Relaxed structures: InGa4Sb5

One point defect at a time was put into InGa4Sb5: Ga vacancy (site 4 of 4); Sb vacancy (site 1 of 5); Sb vacancy (site 2 of 5). The perfect cell has 30 atoms. Its lattice was held, and the atoms relaxed.

A neutral Ga vacancy (site 4 of 4) in InGa4Sb5 (Cm), 30-atom cell, relaxed in PBEsol (VASP):
29
Lattice="-6.575 -3.7961 0 6.575 -3.7961 0 2.1917 1.2654 17.8885" pbc="T T T"
Sb 0.018 -5.043 0.781
Sb -2.166 -1.259 0.781
Sb 2.201 -1.26 0.777
In 1.617 -1.597 3.643
In 0.096 -4.487 3.674
In -1.646 -1.469 3.674
Sb -4.314 -2.58 4.343
Sb 4.375 -2.446 4.343
Sb -0.048 -2.559 6.61
Ga -4.402 -2.551 6.984
Ga 4.357 -2.537 6.984
Sb -2.269 -3.841 8.008
Sb 2.206 -3.833 7.972
Sb 6.55 -3.765 7.972
Ga -2.184 -3.792 10.681
Ga 2.165 -3.787 10.658
Ga -0.006 -0.027 10.658
Sb -0.008 -5.081 11.53
Sb 4.362 -5.059 11.53
Sb 2.187 -1.268 11.547
Ga 0.003 -5.065 14.216
Ga 4.382 -5.057 14.216
Ga 2.193 -1.265 14.244
Sb 2.189 -6.317 15.095
Sb -0.012 -2.537 15.089
Sb 4.39 -2.538 15.095
Ga -4.362 -2.533 17.786
Ga 0.032 -2.512 17.79
Ga 4.392 -2.511 17.786

A neutral Sb vacancy (site 1 of 5) in InGa4Sb5 (Cm), 30-atom cell, relaxed in PBEsol (VASP):
29
Lattice="-6.575 -3.7961 0 6.575 -3.7961 0 2.1917 1.2654 17.8885" pbc="T T T"
Sb -4.266 -4.994 0.558
Sb -0.125 -4.989 0.555
Sb -2.191 -1.41 0.555
In -0.064 -5.02 3.4
In -2.188 -1.342 3.4
In 2.242 -1.236 3.406
Sb 2.146 -6.302 4.582
Sb 4.382 -2.583 4.582
Sb 0.036 -2.51 4.612
Ga 2.179 -6.322 7.269
Ga 0.01 -2.525 7.306
Ga 4.381 -2.544 7.269
Sb -2.204 -3.803 8.162
Sb 2.203 -3.807 8.198
Sb 6.571 -3.781 8.198
Ga -2.188 -3.794 10.873
Ga 2.199 -3.796 10.906
Ga 6.579 -3.79 10.906
Sb -0.001 -5.015 11.816
Sb -2.152 -1.289 11.816
Sb 2.167 -1.28 11.813
Ga 1.948 -1.406 14.545
Ga -0.001 -4.761 14.552
Ga -1.932 -1.416 14.552
Sb 2.191 -6.321 15.157
Sb 4.388 -2.534 15.157
Ga -0.006 -2.534 16.879
Ga 2.19 -6.327 17.796
Ga 4.382 -2.533 17.796

A neutral Sb vacancy (site 2 of 5) in InGa4Sb5 (Cm), 30-atom cell, relaxed in PBEsol (VASP):
29
Lattice="-6.575 -3.7961 0 6.575 -3.7961 0 2.1917 1.2654 17.8885" pbc="T T T"
Sb 0.022 -5.049 0.686
Sb -2.198 -1.307 0.657
Sb 2.153 -1.25 0.657
In 0.013 -5.054 3.544
In -2.195 -1.281 3.504
In 2.177 -1.261 3.504
Sb -4.37 -2.544 4.711
Sb -0.005 -2.513 4.711
Sb 4.371 -2.538 4.672
Ga -4.373 -2.531 7.411
Ga 0.005 -2.522 7.411
Ga 4.395 -2.524 7.375
Sb -2.149 -3.818 8.326
Sb 2.173 -3.807 8.309
Sb 6.577 -3.748 8.326
Ga 1.946 -3.938 11.045
Ga -1.901 -3.96 11.072
Ga 6.578 -3.462 11.072
Sb -2.181 -1.267 11.644
Sb 2.195 -1.255 11.644
Ga -0.016 -5.071 13.487
Ga -2.199 -1.271 14.279
Ga 2.183 -1.269 14.279
Sb 2.082 -6.271 14.953
Sb -0.006 -2.653 14.953
Sb 4.471 -2.48 14.958
Ga 2.131 -6.295 17.64
Ga -0.002 -2.599 17.64
Ga 4.423 -2.508 17.644
